Relaxed structures: Ge4SSe2Te

A uniaxial stress strained Ge4SSe2Te along [100]. Positive strain is tensile. Indices refer to the conventional cell of the ordered crystal (Pm). The atoms and the rest of the lattice relaxed, so that the only stress is the imposed one.

Ge4SSe2Te (Pm), relaxed in r2SCAN+rVV10 (VASP):
{"group": "Pm", "cell": {"a": 4.569, "b": 3.849, "c": 11.054, "beta": 90.43}, "sites": [["Ge", "1a", 0.1176, 0, 0.8669], ["Ge", "1a", 0.3506, 0, 0.3878], ["Ge", "1b", 0.61, 0.5, 0.6159], ["Ge", "1b", 0.9309, 0.5, 0.1445], ["S", "1b", 0.0152, 0.5, 0.358], ["Se", "1a", 0.978, 0, 0.6418], ["Se", "1b", 0.4852, 0.5, 0.8405], ["Te", "1a", 0.5124, 0, 0.1446]]}

Ge4SSe2Te (Pm), relaxed in rev-vdW-DF2 (VASP):
{"group": "Pm", "cell": {"a": 4.442, "b": 3.924, "c": 11.134, "beta": 90.44}, "sites": [["Ge", "1a", 0.1177, 0, 0.8674], ["Ge", "1a", 0.3484, 0, 0.3874], ["Ge", "1b", 0.6073, 0.5, 0.617], ["Ge", "1b", 0.9337, 0.5, 0.1451], ["S", "1b", 0.9985, 0.5, 0.36], ["Se", "1a", 0.9931, 0, 0.6387], ["Se", "1b", 0.5036, 0.5, 0.8442], ["Te", "1a", 0.4976, 0, 0.1403]]}

Ge4SSe2Te (Pm), relaxed in LDA (CP2K):
{"group": "Pm", "cell": {"a": 4.318, "b": 3.855, "c": 10.806, "beta": 90.35}, "sites": [["Ge", "1a", 0.1166, 0, 0.869], ["Ge", "1a", 0.3493, 0, 0.3928], ["Ge", "1b", 0.6043, 0.5, 0.6115], ["Ge", "1b", 0.9376, 0.5, 0.146], ["S", "1b", 0.9968, 0.5, 0.3635], ["Se", "1a", 0.9924, 0, 0.636], ["Se", "1b", 0.5051, 0.5, 0.8426], ["Te", "1a", 0.4979, 0, 0.1385]]}

Ge4SSe2Te (Pm), -1.5% uniaxial strain along [100], relaxed in r2SCAN+rVV10 (VASP):
{"group": "Pm", "cell": {"a": 4.501, "b": 3.868, "c": 11.088, "beta": 90.39}, "sites": [["Ge", "1a", 0.1135, 0, 0.8666], ["Ge", "1a", 0.3547, 0, 0.3863], ["Ge", "1b", 0.6057, 0.5, 0.6171], ["Ge", "1b", 0.9354, 0.5, 0.1453], ["S", "1b", 0.0145, 0.5, 0.3582], ["Se", "1a", 0.9788, 0, 0.6417], ["Se", "1b", 0.4862, 0.5, 0.8413], ["Te", "1a", 0.5113, 0, 0.1434]]}

Ge4SSe2Te (Pm), -1.5% uniaxial strain along [100], relaxed in rev-vdW-DF2 (VASP):
{"group": "Pm", "cell": {"a": 4.378, "b": 3.946, "c": 11.178, "beta": 90.43}, "sites": [["Ge", "1a", 0.1158, 0, 0.8663], ["Ge", "1a", 0.3504, 0, 0.3858], ["Ge", "1b", 0.6052, 0.5, 0.6185], ["Ge", "1b", 0.9351, 0.5, 0.1466], ["S", "1b", 0.9955, 0.5, 0.3606], ["Se", "1a", 0.9968, 0, 0.638], ["Se", "1b", 0.5075, 0.5, 0.8451], ["Te", "1a", 0.4937, 0, 0.139]]}

Ge4SSe2Te (Pm), -1.5% uniaxial strain along [100], relaxed in LDA (CP2K):
{"group": "Pm", "cell": {"a": 4.255, "b": 3.875, "c": 10.858, "beta": 90.31}, "sites": [["Ge", "1a", 0.1132, 0, 0.8674], ["Ge", "1a", 0.3522, 0, 0.3912], ["Ge", "1b", 0.6015, 0.5, 0.6134], ["Ge", "1b", 0.9397, 0.5, 0.1479], ["S", "1b", 0.9944, 0.5, 0.3641], ["Se", "1a", 0.9959, 0, 0.6352], ["Se", "1b", 0.5083, 0.5, 0.8436], ["Te", "1a", 0.4949, 0, 0.1372]]}

Ge4SSe2Te (Pm), -0.75% uniaxial strain along [100], relaxed in r2SCAN+rVV10 (VASP):
{"group": "Pm", "cell": {"a": 4.535, "b": 3.858, "c": 11.071, "beta": 90.39}, "sites": [["Ge", "1a", 0.115, 0, 0.8668], ["Ge", "1a", 0.3531, 0, 0.387], ["Ge", "1b", 0.6075, 0.5, 0.6165], ["Ge", "1b", 0.9338, 0.5, 0.1449], ["S", "1b", 0.0153, 0.5, 0.3581], ["Se", "1a", 0.978, 0, 0.6418], ["Se", "1b", 0.4851, 0.5, 0.8409], ["Te", "1a", 0.5124, 0, 0.144]]}

Ge4SSe2Te (Pm), -0.75% uniaxial strain along [100], relaxed in rev-vdW-DF2 (VASP):
{"group": "Pm", "cell": {"a": 4.411, "b": 3.934, "c": 11.156, "beta": 90.44}, "sites": [["Ge", "1a", 0.1168, 0, 0.8668], ["Ge", "1a", 0.3493, 0, 0.3866], ["Ge", "1b", 0.6064, 0.5, 0.6177], ["Ge", "1b", 0.9342, 0.5, 0.1458], ["S", "1b", 0.997, 0.5, 0.3603], ["Se", "1a", 0.995, 0, 0.6384], ["Se", "1b", 0.5056, 0.5, 0.8446], ["Te", "1a", 0.4956, 0, 0.1397]]}

Ge4SSe2Te (Pm), -0.75% uniaxial strain along [100], relaxed in LDA (CP2K):
{"group": "Pm", "cell": {"a": 4.287, "b": 3.865, "c": 10.83, "beta": 90.33}, "sites": [["Ge", "1a", 0.1149, 0, 0.8683], ["Ge", "1a", 0.3507, 0, 0.392], ["Ge", "1b", 0.6028, 0.5, 0.6125], ["Ge", "1b", 0.9389, 0.5, 0.1468], ["S", "1b", 0.9956, 0.5, 0.3638], ["Se", "1a", 0.9938, 0, 0.6356], ["Se", "1b", 0.5065, 0.5, 0.8431], ["Te", "1a", 0.4967, 0, 0.1379]]}

Ge4SSe2Te (Pm), +0.75% uniaxial strain along [100], relaxed in r2SCAN+rVV10 (VASP):
{"group": "Pm", "cell": {"a": 4.604, "b": 3.839, "c": 11.033, "beta": 90.43}, "sites": [["Ge", "1a", 0.1191, 0, 0.8674], ["Ge", "1a", 0.349, 0, 0.3886], ["Ge", "1b", 0.6107, 0.5, 0.6153], ["Ge", "1b", 0.9302, 0.5, 0.1438], ["S", "1b", 0.0162, 0.5, 0.3577], ["Se", "1a", 0.9764, 0, 0.6418], ["Se", "1b", 0.484, 0.5, 0.8402], ["Te", "1a", 0.5143, 0, 0.1453]]}

Ge4SSe2Te (Pm), +0.75% uniaxial strain along [100], relaxed in rev-vdW-DF2 (VASP):
{"group": "Pm", "cell": {"a": 4.478, "b": 3.912, "c": 11.11, "beta": 90.47}, "sites": [["Ge", "1a", 0.1194, 0, 0.8681], ["Ge", "1a", 0.3472, 0, 0.3882], ["Ge", "1b", 0.6084, 0.5, 0.6163], ["Ge", "1b", 0.9326, 0.5, 0.1441], ["S", "1b", 0, 0.5, 0.3596], ["Se", "1a", 0.9912, 0, 0.6391], ["Se", "1b", 0.5021, 0.5, 0.8438], ["Te", "1a", 0.4993, 0, 0.141]]}

Ge4SSe2Te (Pm), +0.75% uniaxial strain along [100], relaxed in LDA (CP2K):
{"group": "Pm", "cell": {"a": 4.352, "b": 3.845, "c": 10.777, "beta": 90.31}, "sites": [["Ge", "1a", 0.1175, 0, 0.8699], ["Ge", "1a", 0.348, 0, 0.3936], ["Ge", "1b", 0.6057, 0.5, 0.6107], ["Ge", "1b", 0.9373, 0.5, 0.1449], ["S", "1b", 0.9984, 0.5, 0.363], ["Se", "1a", 0.9903, 0, 0.6365], ["Se", "1b", 0.5026, 0.5, 0.8422], ["Te", "1a", 0.5004, 0, 0.1392]]}

Ge4SSe2Te (Pm), +1.5% uniaxial strain along [100], relaxed in r2SCAN+rVV10 (VASP):
{"group": "Pm", "cell": {"a": 4.638, "b": 3.83, "c": 11.014, "beta": 90.47}, "sites": [["Ge", "1a", 0.1213, 0, 0.8675], ["Ge", "1a", 0.3478, 0, 0.3893], ["Ge", "1b", 0.6121, 0.5, 0.6148], ["Ge", "1b", 0.9279, 0.5, 0.1433], ["S", "1b", 0.017, 0.5, 0.3575], ["Se", "1a", 0.9755, 0, 0.6418], ["Se", "1b", 0.4835, 0.5, 0.8398], ["Te", "1a", 0.5148, 0, 0.1459]]}

Ge4SSe2Te (Pm), +1.5% uniaxial strain along [100], relaxed in rev-vdW-DF2 (VASP):
{"group": "Pm", "cell": {"a": 4.511, "b": 3.902, "c": 11.087, "beta": 90.54}, "sites": [["Ge", "1a", 0.1223, 0, 0.8687], ["Ge", "1a", 0.3452, 0, 0.389], ["Ge", "1b", 0.6099, 0.5, 0.6155], ["Ge", "1b", 0.9303, 0.5, 0.1432], ["S", "1b", 0.0006, 0.5, 0.3592], ["Se", "1a", 0.9899, 0, 0.6393], ["Se", "1b", 0.5018, 0.5, 0.8434], ["Te", "1a", 0.5, 0, 0.1416]]}

Ge4SSe2Te (Pm), +1.5% uniaxial strain along [100], relaxed in LDA (CP2K):
{"group": "Pm", "cell": {"a": 4.384, "b": 3.836, "c": 10.751, "beta": 90.31}, "sites": [["Ge", "1a", 0.1189, 0, 0.8706], ["Ge", "1a", 0.3466, 0, 0.3944], ["Ge", "1b", 0.6071, 0.5, 0.6098], ["Ge", "1b", 0.9362, 0.5, 0.1439], ["S", "1b", 0.9996, 0.5, 0.3627], ["Se", "1a", 0.9886, 0, 0.6368], ["Se", "1b", 0.5009, 0.5, 0.8418], ["Te", "1a", 0.5021, 0, 0.1399]]}

Ge4SSe2Te (Pm), +1.5% uniaxial strain along [100], other dimensions held, relaxed in r2SCAN+rVV10 (VASP):
{"group": "Pm", "cell": {"a": 4.638, "b": 3.849, "c": 11.048, "beta": 90.4}, "sites": [["Ge", "1a", 0.1192, 0, 0.8667], ["Ge", "1a", 0.3489, 0, 0.3884], ["Ge", "1b", 0.6117, 0.5, 0.6157], ["Ge", "1b", 0.929, 0.5, 0.144], ["S", "1b", 0.0188, 0.5, 0.3574], ["Se", "1a", 0.9745, 0, 0.6421], ["Se", "1b", 0.4813, 0.5, 0.8398], ["Te", "1a", 0.5165, 0, 0.1461]]}

Ge4SSe2Te (Pm), +1.5% uniaxial strain along [100], other dimensions held, relaxed in rev-vdW-DF2 (VASP):
{"group": "Pm", "cell": {"a": 4.511, "b": 3.924, "c": 11.138, "beta": 90.41}, "sites": [["Ge", "1a", 0.1214, 0, 0.8674], ["Ge", "1a", 0.3452, 0, 0.3879], ["Ge", "1b", 0.6104, 0.5, 0.6165], ["Ge", "1b", 0.9305, 0.5, 0.1445], ["S", "1b", 0.0011, 0.5, 0.3593], ["Se", "1a", 0.9902, 0, 0.6393], ["Se", "1b", 0.5008, 0.5, 0.8433], ["Te", "1a", 0.5004, 0, 0.1417]]}

Ge4SSe2Te (Pm), +1.5% uniaxial strain along [100], other dimensions held, relaxed in LDA (CP2K):
{"group": "Pm", "cell": {"a": 4.384, "b": 3.854, "c": 10.806, "beta": 90.33}, "sites": [["Ge", "1a", 0.1187, 0, 0.8689], ["Ge", "1a", 0.3471, 0, 0.3934], ["Ge", "1b", 0.6072, 0.5, 0.6108], ["Ge", "1b", 0.9356, 0.5, 0.1455], ["S", "1b", 0.0002, 0.5, 0.3631], ["Se", "1a", 0.9889, 0, 0.6366], ["Se", "1b", 0.5008, 0.5, 0.8416], ["Te", "1a", 0.5015, 0, 0.1401]]}
